Relaxed structures: CdHgTe2

A uniaxial stress strained CdHgTe2 along [1-100]. Positive strain is tensile. The atoms and the rest of the lattice relaxed, so that the only stress is the imposed one.

CdHgTe2 (P3m1), -1.2% uniaxial strain along [1-100], relaxed in PBE (VASP):
{"group": "Cm", "cell": {"a": 8.027, "b": 4.719, "c": 7.703, "beta": 90.03}, "sites": [["Cd", "2a", 0.3339, 0, 0.0001], ["Hg", "2a", 0.1661, 0.5, 0.4989], ["Te", "2a", 0.1697, 0.5, 0.1246], ["Te", "2a", 0.3303, 0, 0.6264]]}

CdHgTe2 (P3m1), +1.2% uniaxial strain along [1-100], relaxed in PBE (VASP):
{"group": "Cm", "cell": {"a": 8.222, "b": 4.663, "c": 7.671, "beta": 90.03}, "sites": [["Cd", "2a", 0.1672, 0.5, 0.001], ["Hg", "2a", 0.3329, 0, 0.5], ["Te", "2a", 0.1639, 0.5, 0.6255], ["Te", "2a", 0.3361, 0, 0.1235]]}

CdHgTe2 (P3m1), +2.4% uniaxial strain along [1-100], relaxed in PBE (VASP):
{"group": "Cm", "cell": {"a": 8.32, "b": 4.639, "c": 7.651, "beta": 90.05}, "sites": [["Cd", "2a", 0.1682, 0.5, 0.0015], ["Hg", "2a", 0.3318, 0, 0.5005], ["Te", "2a", 0.161, 0.5, 0.625], ["Te", "2a", 0.3391, 0, 0.123]]}

CdHgTe2 (P3m1), +2.4% uniaxial strain along [1-100], other dimensions held, relaxed in PBE (VASP):
{"group": "Cm", "cell": {"a": 8.32, "b": 4.691, "c": 7.687, "beta": 90.0}, "sites": [["Cd", "2a", 0.1676, 0.5, 0.0016], ["Hg", "2a", 0.3324, 0, 0.5006], ["Te", "2a", 0.1629, 0.5, 0.6249], ["Te", "2a", 0.337, 0, 0.1229]]}
